Relaxed structures: Mg3GaSn4

In Mg3GaSn4, one Ga atom in 4 was replaced by Si or Zn. All runs used one cell of 32 atoms, in which the atoms and the lattice relaxed.

Mg3GaSn4 (Pmmm), relaxed in r2SCAN (our DFT code) (doubtful: the k-mesh, or the interpolation on it, may be too coarse):
{"group": "Pmmm", "cell": {"a": 4.302, "b": 4.391, "c": 9.875}, "sites": [["Ga", "1c", 0, 0, 0.5], ["Mg", "1a", 0, 0, 0], ["Mg", "2r", 0, 0.5, 0.2593], ["Sn", "1f", 0.5, 0.5, 0], ["Sn", "1h", 0.5, 0.5, 0.5], ["Sn", "2s", 0.5, 0, 0.2452]]}

Mg3GaSn4 (Pmmm), relaxed in PBEsol (our DFT code) (doubtful: the k-mesh, or the interpolation on it, may be too coarse):
{"group": "Pmmm", "cell": {"a": 4.276, "b": 4.395, "c": 9.794}, "sites": [["Ga", "1c", 0, 0, 0.5], ["Mg", "1a", 0, 0, 0], ["Mg", "2r", 0, 0.5, 0.2571], ["Sn", "1f", 0.5, 0.5, 0], ["Sn", "1h", 0.5, 0.5, 0.5], ["Sn", "2s", 0.5, 0, 0.248]]}

Mg3GaSn4 (Pmmm), relaxed in r2SCAN+SOC (our DFT code) (doubtful: the k-mesh, or the interpolation on it, may be too coarse):
{"group": "Pmmm", "cell": {"a": 4.304, "b": 4.383, "c": 9.884}, "sites": [["Ga", "1c", 0, 0, 0.5], ["Mg", "1a", 0, 0, 0], ["Mg", "2r", 0, 0.5, 0.2599], ["Sn", "1f", 0.5, 0.5, 0], ["Sn", "1h", 0.5, 0.5, 0.5], ["Sn", "2s", 0.5, 0, 0.2447]]}

Mg3GaSn4 (Pmmm), relaxed in r2SCAN-L (VASP) (doubtful: the k-mesh, or the interpolation on it, may be too coarse):
{"group": "Pmmm", "cell": {"a": 4.286, "b": 4.386, "c": 9.966}, "sites": [["Ga", "1c", 0, 0, 0.5], ["Mg", "1a", 0, 0, 0], ["Mg", "2r", 0, 0.5, 0.2568], ["Sn", "1f", 0.5, 0.5, 0], ["Sn", "1h", 0.5, 0.5, 0.5], ["Sn", "2s", 0.5, 0, 0.2441]]}

Mg3GaSn4 (Pmmm), relaxed in HSE06 (our DFT code) (doubtful: the k-mesh, or the interpolation on it, may be too coarse):
{"group": "Pmmm", "cell": {"a": 4.315, "b": 4.405, "c": 9.887}, "sites": [["Ga", "1c", 0, 0, 0.5], ["Mg", "1a", 0, 0, 0], ["Mg", "2r", 0, 0.5, 0.2571], ["Sn", "1f", 0.5, 0.5, 0], ["Sn", "1h", 0.5, 0.5, 0.5], ["Sn", "2s", 0.5, 0, 0.2464]]}

Si substituting for Ga in Mg3GaSn4 (Pmmm), 1 in 4, relaxed in r2SCAN (our DFT code) (doubtful: the k-mesh, or the interpolation on it, may be too coarse):
{"group": "Fmmm", "cell": {"a": 9.521, "b": 16.673, "c": 18.699}, "sites": [["Ga", "4a", 0, 0, 0], ["Ga", "8h", 0, 0.2495, 0], ["Mg", "8c", 0, 0.25, 0.25], ["Mg", "8i", 0, 0, 0.249], ["Mg", "16j", 0.25, 0.25, 0.1228], ["Mg", "16n", 0.2493, 0, 0.1242], ["Si", "4b", 0, 0, 0.5], ["Sn", "16k", 0.25, 0.1255, 0.25], ["Sn", "16m", 0, 0.1233, 0.377], ["Sn", "16m", 0, 0.1255, 0.1225], ["Sn", "16o", 0.2466, 0.1233, 0.5]]}

Si substituting for Ga in Mg3GaSn4 (Pmmm), 1 in 4, relaxed in PBEsol (our DFT code) (doubtful: the k-mesh, or the interpolation on it, may be too coarse):
{"group": "Fmmm", "cell": {"a": 9.528, "b": 16.548, "c": 18.57}, "sites": [["Ga", "4b", 0, 0, 0.5], ["Ga", "8h", 0, 0.2496, 0.5], ["Mg", "8c", 0, 0.25, 0.25], ["Mg", "8i", 0, 0, 0.2507], ["Mg", "16j", 0.25, 0.25, 0.1227], ["Mg", "16n", 0.2491, 0, 0.3754], ["Si", "4a", 0, 0, 0], ["Sn", "16k", 0.25, 0.1257, 0.25], ["Sn", "16m", 0, 0.1231, 0.1222], ["Sn", "16m", 0, 0.1254, 0.3778], ["Sn", "16o", 0.2468, 0.1229, 0]]}

Si substituting for Ga in Mg3GaSn4 (Pmmm), 1 in 4, relaxed in r2SCAN+SOC (our DFT code) (doubtful: the k-mesh, or the interpolation on it, may be too coarse):
{"group": "Fmmm", "cell": {"a": 9.5, "b": 16.682, "c": 18.713}, "sites": [["Ga", "4a", 0, 0, 0], ["Ga", "8h", 0, 0.2494, 0], ["Mg", "8c", 0, 0.25, 0.25], ["Mg", "8i", 0, 0, 0.249], ["Mg", "16j", 0.25, 0.25, 0.1226], ["Mg", "16n", 0.2492, 0, 0.124], ["Si", "4b", 0, 0, 0.5], ["Sn", "16k", 0.25, 0.1255, 0.25], ["Sn", "16m", 0, 0.1233, 0.3767], ["Sn", "16m", 0, 0.1255, 0.1226], ["Sn", "16o", 0.2462, 0.1232, 0.5]]}

Si substituting for Ga in Mg3GaSn4 (Pmmm), 1 in 4, relaxed in r2SCAN-L (VASP) (doubtful: the k-mesh, or the interpolation on it, may be too coarse):
{"group": "Fmmm", "cell": {"a": 9.635, "b": 16.631, "c": 18.604}, "sites": [["Ga", "4a", 0, 0, 0], ["Ga", "8h", 0, 0.2497, 0], ["Mg", "8c", 0, 0.25, 0.25], ["Mg", "8i", 0, 0, 0.2483], ["Mg", "16j", 0.25, 0.25, 0.1233], ["Mg", "16n", 0.2483, 0, 0.1255], ["Si", "4b", 0, 0, 0.5], ["Sn", "16k", 0.25, 0.1257, 0.25], ["Sn", "16m", 0, 0.1226, 0.3764], ["Sn", "16m", 0, 0.1261, 0.123], ["Sn", "16o", 0.2449, 0.1228, 0.5]]}

Si substituting for Ga in Mg3GaSn4 (Pmmm), 1 in 4, relaxed in HSE06 (our DFT code) (doubtful: the k-mesh, or the interpolation on it, may be too coarse):
{"group": "Fmmm", "cell": {"a": 9.552, "b": 16.699, "c": 18.733}, "sites": [["Ga", "4b", 0, 0, 0.5], ["Ga", "8h", 0, 0.2492, 0.5], ["Mg", "8c", 0, 0.25, 0.25], ["Mg", "8i", 0, 0, 0.2509], ["Mg", "16j", 0.25, 0.25, 0.123], ["Mg", "16n", 0.2487, 0, 0.375], ["Si", "4a", 0, 0, 0], ["Sn", "16k", 0.25, 0.1257, 0.25], ["Sn", "16m", 0, 0.1229, 0.1227], ["Sn", "16m", 0, 0.1256, 0.3775], ["Sn", "16o", 0.2456, 0.1226, 0]]}

Zn substituting for Ga in Mg3GaSn4 (Pmmm), 1 in 4, relaxed in r2SCAN (our DFT code) (doubtful: the k-mesh, or the interpolation on it, may be too coarse):
{"group": "Fmmm", "cell": {"a": 8.802, "b": 17.186, "c": 19.624}, "sites": [["Ga", "4a", 0, 0, 0], ["Ga", "8h", 0, 0.2472, 0], ["Mg", "8c", 0, 0.25, 0.25], ["Mg", "8i", 0, 0, 0.2503], ["Mg", "16j", 0.25, 0.25, 0.1186], ["Mg", "16n", 0.2495, 0, 0.1212], ["Sn", "16k", 0.25, 0.1254, 0.25], ["Sn", "16m", 0, 0.1239, 0.3728], ["Sn", "16m", 0, 0.125, 0.1262], ["Sn", "16o", 0.2425, 0.122, 0.5], ["Zn", "4b", 0, 0, 0.5]]}

Zn substituting for Ga in Mg3GaSn4 (Pmmm), 1 in 4, relaxed in PBEsol (our DFT code) (doubtful: the k-mesh, or the interpolation on it, may be too coarse):
{"group": "Fmmm", "cell": {"a": 8.82, "b": 17.102, "c": 19.436}, "sites": [["Ga", "4a", 0, 0, 0], ["Ga", "8h", 0, 0.2475, 0], ["Mg", "8c", 0, 0.25, 0.25], ["Mg", "8i", 0, 0, 0.25], ["Mg", "16j", 0.25, 0.25, 0.1199], ["Mg", "16n", 0.2498, 0, 0.378], ["Sn", "16k", 0.25, 0.1254, 0.25], ["Sn", "16m", 0, 0.1242, 0.3741], ["Sn", "16m", 0, 0.1251, 0.1249], ["Sn", "16o", 0.2432, 0.1221, 0.5], ["Zn", "4b", 0, 0, 0.5]]}

Zn substituting for Ga in Mg3GaSn4 (Pmmm), 1 in 4, relaxed in r2SCAN+SOC (our DFT code) (doubtful: the k-mesh, or the interpolation on it, may be too coarse):
{"group": "Fmmm", "cell": {"a": 8.791, "b": 17.184, "c": 19.653}, "sites": [["Ga", "4b", 0, 0, 0.5], ["Ga", "8h", 0, 0.2471, 0.5], ["Mg", "8c", 0, 0.25, 0.25], ["Mg", "8i", 0, 0, 0.2497], ["Mg", "16j", 0.25, 0.25, 0.1184], ["Mg", "16n", 0.2494, 0, 0.3789], ["Sn", "16k", 0.25, 0.1254, 0.25], ["Sn", "16m", 0, 0.1241, 0.1274], ["Sn", "16m", 0, 0.1252, 0.3736], ["Sn", "16o", 0.2424, 0.1218, 0], ["Zn", "4a", 0, 0, 0]]}

Zn substituting for Ga in Mg3GaSn4 (Pmmm), 1 in 4, relaxed in r2SCAN-L (VASP) (doubtful: the k-mesh, or the interpolation on it, may be too coarse):
{"group": "Fmmm", "cell": {"a": 8.793, "b": 17.164, "c": 19.77}, "sites": [["Ga", "4b", 0, 0, 0.5], ["Ga", "8h", 0, 0.2468, 0.5], ["Mg", "8c", 0, 0.25, 0.25], ["Mg", "8i", 0, 0, 0.2497], ["Mg", "16j", 0.25, 0.25, 0.1191], ["Mg", "16n", 0.2495, 0, 0.3781], ["Sn", "16k", 0.25, 0.1254, 0.25], ["Sn", "16m", 0, 0.1241, 0.1279], ["Sn", "16m", 0, 0.1252, 0.3732], ["Sn", "16o", 0.2417, 0.1218, 0], ["Zn", "4a", 0, 0, 0]]}

Zn substituting for Ga in Mg3GaSn4 (Pmmm), 1 in 4, relaxed in HSE06 (our DFT code) (doubtful: the k-mesh, or the interpolation on it, may be too coarse):
{"group": "Fmmm", "cell": {"a": 8.834, "b": 17.245, "c": 19.657}, "sites": [["Ga", "4a", 0, 0, 0], ["Ga", "8h", 0, 0.2476, 0], ["Mg", "8c", 0, 0.25, 0.25], ["Mg", "8i", 0, 0, 0.2504], ["Mg", "16j", 0.25, 0.25, 0.12], ["Mg", "16n", 0.2498, 0, 0.1221], ["Sn", "16k", 0.25, 0.1253, 0.25], ["Sn", "16m", 0, 0.1242, 0.3734], ["Sn", "16m", 0, 0.1251, 0.1258], ["Sn", "16o", 0.2436, 0.1223, 0.5], ["Zn", "4b", 0, 0, 0.5]]}
